Relaxed structures: TaNi5

Films of TaNi5 with (100) faces were cut to different thicknesses. Each has the bulk's composition, and bare surfaces. Indices refer to the conventional cell of the ordered crystal (C2/m). On the cubic axes of the simpler crystal in which Ni and Ta aren't told apart, (100) is of the type {110}. The in-plane lattice was held at the bulk's, and all atoms relaxed.

The (100) surface of TaNi5 (C2/m), 3.8 Å film, relaxed in r2SCAN:
6
Lattice="3.5404 0 0 0 5.1044 0 0 0 15.5712" pbc="T T F"
Ni 0 2.492 6.602
Ni 0 5.104 6.602
Ni 1.77 1.245 7.786
Ta 1.77 3.798 7.786
Ni 0 2.492 8.969
Ni 0 5.104 8.969

The (100) surface of TaNi5 (C2/m), 3.8 Å film, relaxed in PBEsol:
6
Lattice="3.5355 0 0 0 5.0875 0 0 0 15.5712" pbc="T T F"
Ni 0 2.485 6.601
Ni 0 5.085 6.601
Ni 1.768 1.241 7.786
Ta 1.768 3.785 7.786
Ni 0 2.485 8.97
Ni 0 5.085 8.97

The (100) surface of TaNi5 (C2/m), 7.6 Å film, relaxed in r2SCAN:
12
Lattice="3.5404 0 0 0 5.1044 0 0 0 19.3717" pbc="T T F"
Ni 0 0.015 6.603
Ni 0 2.465 6.589
Ta 1.77 3.782 7.736
Ni 1.77 1.234 7.857
Ni 0 2.472 9.067
Ni 0 5.071 9.056
Ni 1.77 1.217 10.316
Ni 1.77 3.816 10.304
Ni 0 5.055 11.515
Ta 0 2.507 11.636
Ni 1.77 1.169 12.768
Ni 1.77 3.824 12.783

The (100) surface of TaNi5 (C2/m), 7.6 Å film, relaxed in PBEsol:
12
Lattice="3.5355 0 0 0 5.0875 0 0 0 19.3717" pbc="T T F"
Ni 0 0.011 6.61
Ni 0 2.456 6.596
Ta 1.768 3.768 7.742
Ni 1.768 1.228 7.858
Ni 0 2.465 9.07
Ni 0 5.053 9.06
Ni 1.768 1.214 10.312
Ni 1.768 3.803 10.301
Ni 0 5.04 11.514
Ta 0 2.499 11.629
Ni 1.768 1.169 12.762
Ni 1.768 3.811 12.776

The (100) surface of TaNi5 (C2/m), 11.4 Å film, relaxed in r2SCAN:
18
Lattice="3.5404 0 0 0 5.1044 0 0 0 23.1722" pbc="T T F"
Ni 0 0.014 6.615
Ni 0 2.472 6.574
Ta 1.77 3.777 7.729
Ni 1.77 1.23 7.843
Ni 0 2.465 9.051
Ni 0 5.063 9.07
Ni 1.77 1.193 10.314
Ni 1.77 3.824 10.317
Ta 0 2.491 11.586
Ni 0 5.043 11.586
Ni 1.77 1.158 12.855
Ni 1.77 3.789 12.858
Ni 0 2.517 14.121
Ni 0 5.024 14.103
Ni 1.77 3.752 15.329
Ta 1.77 1.205 15.443
Ni 0 2.51 16.599
Ni 0 4.968 16.557

The (100) surface of TaNi5 (C2/m), 11.4 Å film, relaxed in PBEsol:
18
Lattice="3.5355 0 0 0 5.0875 0 0 0 23.1722" pbc="T T F"
Ni 0 0.009 6.626
Ni 0 2.462 6.587
Ta 1.768 3.763 7.742
Ni 1.768 1.222 7.85
Ni 0 2.455 9.059
Ni 0 5.042 9.077
Ni 1.768 1.189 10.316
Ni 1.768 3.81 10.321
Ta 0 2.483 11.586
Ni 0 5.026 11.586
Ni 1.768 1.155 12.851
Ni 1.768 3.776 12.856
Ni 0 2.511 14.113
Ni 0 5.011 14.095
Ni 1.768 3.743 15.322
Ta 1.768 1.203 15.43
Ni 0 4.956 16.546
Ni 0 2.504 16.586
